Computed properties of Hf2Ta3C5 (R-3m)

The starting structure is that of TaC (Fm-3m), with 2/5 of the Ta replaced by Hf in one ordered arrangement.

GPAW relaxed the cell in PBEsol, with GPAW's PBE PAW data sets, plane waves to 500 eV, Gaussian smearing of 0.1 eV. A copy was also relaxed with the machine-learned potential PET-OMat-S and optB88-vdW (VASP).

Computing times, on virtual CPUs of a shared server
Method | k-points | One run
PBEsol (GPAW) | 11×11×3 | 20 min on 6 CPUs
optB88-vdW (VASP) | 11×11×3 | not given
revTPSS (VASP) | 11×11×3 | not given
PET-OMat-S | n/a | under 1 s on 1 CPU
One run is the wall time to compute the 10-atom cell from scratch, at fixed geometry with those k-points, plus any analysis of its bands, orbitals and charges, which differs between methods.

The density of states is a broadened average over interpolated bands, and can be 20% or more from the value at the Fermi level itself. The formation energy's elemental references include diamond-cubic C. The k-mesh alone can make changes of about 3% in the density of states, so its trend here is hardly resolved.

Method | Formation energy (eV/atom) | Volume per atom (Å³) | Bulk modulus (GPa) | Density of states at E_F (states/eV per atom)
PBEsol | −0.818 | 11.46 | n/a | 0.25
PET-OMat-S | −0.810 | 11.70 | 276 | n/a
optB88-vdW | −0.872 | 11.73 | n/a | 0.26

It has no band gap in PBEsol.

At 0 K, PET-OMat-S finds no imaginary vibration in a supercell of 40 atoms.

data_Hf2Ta3C5
_symmetry_space_group_name_H-M 'R-3m'
_symmetry_Int_Tables_number 166
_cell_length_a 3.188
_cell_length_b 3.188
_cell_length_c 39.066
_cell_angle_alpha 90
_cell_angle_beta 90
_cell_angle_gamma 120
loop_
_atom_site_label
_atom_site_fract_x
_atom_site_fract_y
_atom_site_fract_z
C1 0 0 0.0971
C2 0 0 0.5
C3 0 0 0.3009
Hf1 0 0 0.2009
Ta1 0 0 0.3983
Ta2 0 0 0